Trigonal Ti3Nb3Pd2 from first principles

Ti3Nb3Pd2 was derived from Nb3Pt (Pm-3n) by making a 1 + 1 superlattice of Nb and Ta (111) planes, then replacing Ta by Ti, then replacing Pt by Pd.

r2SCAN: meta-GGA DFT (VASP), gave the structure
HSE06: hybrid DFT (VASP), at the r2SCAN geometry
PBEsol: plane-wave DFT (VASP), relaxed for itself
PBEsol+SOC: plane-wave DFT (VASP), at the r2SCAN geometry

Computing times, on virtual CPUs of a shared Intel Xeon server
Method | k-points | One run
r2SCAN (VASP) | 7×7×7 | 3.1 min on 2 CPUs
PBEsol (VASP) | 7×7×7 | 2.5 min on 1 CPU
PBEsol+SOC (VASP) | 7×7×7 | 6 min on 4 CPUs
MS0 (VASP) | 7×7×7 | 1.8 min on 8 CPUs
HSE06 (VASP) | 6×6×6 | 13 min on 16 CPUs
One run is the wall time to compute the 8-atom cell from scratch, at fixed geometry with those k-points, plus any analysis of its bands, orbitals and charges, which differs between methods. HSE06 (VASP) takes its exact exchange from every second k-point along each axis.

Optical values are for the mean permittivity over polarisations, from direct transitions, broadened by 0.1 eV or more, and lack excitons, local fields and phonons. They have a k-mesh of their own (10×10×10), which can leave them a few per cent off. Free electrons have Gaussian fillings of 0.2 eV here, and an assumed damping of 0.1 eV. In tests on known metals, the reflectance of orange or red light was typically 5 points off, but up to 30 in coloured ones such as copper and gold. In tests on known crystals, the index and extinction at 193 nm were typically 0.1 off, and at times 0.6. HSE06 tends to make a metal's bands too wide and its moments too large, so a GGA is often nearer to measurement. The density of states is a broadened average over interpolated bands, and can be 20% or more from the value at the Fermi level itself.

The crystal is trigonal (R32). Its primitive cell in extended XYZ format, in Å:
8
Lattice="3.603 2.0802 2.9524 3.603 -2.0802 -2.9524 0 4.1604 -2.9524" pbc="T T T"
Ti 4.497 3.629 -3.691
Ti 1.815 2.08 -3.691
Ti 4.497 0.532 -3.691
Nb 2.699 4.674 -2.214
Nb 1.809 0 -2.214
Nb 6.302 1.567 -2.214
Pd 3.603 2.08 -5.88
Pd 3.603 2.08 -1.501

Formation energy (eV/atom): r2SCAN gives −0.302, PBEsol gives −0.311
Volume per atom (Å³): r2SCAN gives 16.60, PBEsol gives 16.15
Reflectance at 589 nm (%): r2SCAN gives 69.4, PBEsol gives 70.0
Refractive index at 589 nm: r2SCAN gives 2.88, PBEsol gives 2.90
Extinction coefficient at 193 nm: r2SCAN gives 2.53, PBEsol gives 2.49
Density of states at E_F (states/eV per atom): r2SCAN gives 0.72, HSE06 gives 0.50, PBEsol gives 0.79, PBEsol+SOC gives 0.81

It has no band gap in r2SCAN, and the states at the Fermi level are mainly Nb d and Ti d. It has none in HSE06 either.

At 0 K, the machine-learned potential PET-OMat-S finds no imaginary vibration in a supercell of 64 atoms.